Trigonal Zn2InAl3O8 from first principles

The starting structure is that of ZnAl2O4 (Fd-3m), with 1/4 of the Al replaced by In in one ordered arrangement.

How was it computed?
The geometry is from PBEsol (VASP, 520 eV cutoff) under symmetry constraints. Single-point runs followed with the hybrid r2SCANh (VASP) and mBJ (VASP). Values from the machine-learned potential MACE-MPA-0 follow a separate relaxation.

Computing times, on virtual CPUs of a shared server
Method | k-points | One run
PBEsol (VASP) | 6×6×6 | 5.4 min on 2 CPUs
mBJ (VASP) | 6×6×6 | 11 min on 2 CPUs
r2SCANh (VASP) | 3×3×3 | 16 min on 6 CPUs
MACE-MPA-0 | n/a | under 1 s on 1 CPU
One run is the wall time to compute the 14-atom cell from scratch, at fixed geometry with those k-points, plus any analysis of its bands, orbitals and charges, which differs between methods.

Where are the atoms?
data_Zn2InAl3O8
_symmetry_space_group_name_H-M 'R-3m'
_symmetry_Int_Tables_number 166
_cell_length_a 5.798
_cell_length_b 5.798
_cell_length_c 14.824
_cell_angle_alpha 90
_cell_angle_beta 90
_cell_angle_gamma 120
loop_
_atom_site_label
_atom_site_fract_x
_atom_site_fract_y
_atom_site_fract_z
O1 0.1783 0.3565 0.0692
O2 0 0 0.2624
Al1 0 0.5 0
Zn1 0 0 0.1248
In1 0 0 0.5

Al has 6 O at 1.92 to 1.98 Å; Zn has 4 O at 1.97 to 2.04 Å; In has 6 O at 2.12 Å.

What does the calculation predict?
Property | Method and value
Band gap (eV) | PBEsol gives 2.74, r2SCANh gives 4.34, mBJ gives 4.74
Formation energy (eV/atom) | PBEsol gives −2.405, MACE-MPA-0 gives −2.447
Volume per atom (Å³) | PBEsol gives 10.28, MACE-MPA-0 gives 10.66
Bulk modulus (GPa) | MACE-MPA-0 gives 171
Harmonic-mean electron mass (m_e) | PBEsol gives 0.299
Harmonic-mean hole mass (m_e) | PBEsol gives 1.76

In PBEsol the gap is indirect; the valence edge is mainly O p; the conduction edge is mainly O s and Zn s.

What is known of its stability?
At 0 K, MACE-MPA-0 finds no imaginary vibration at the zone centre.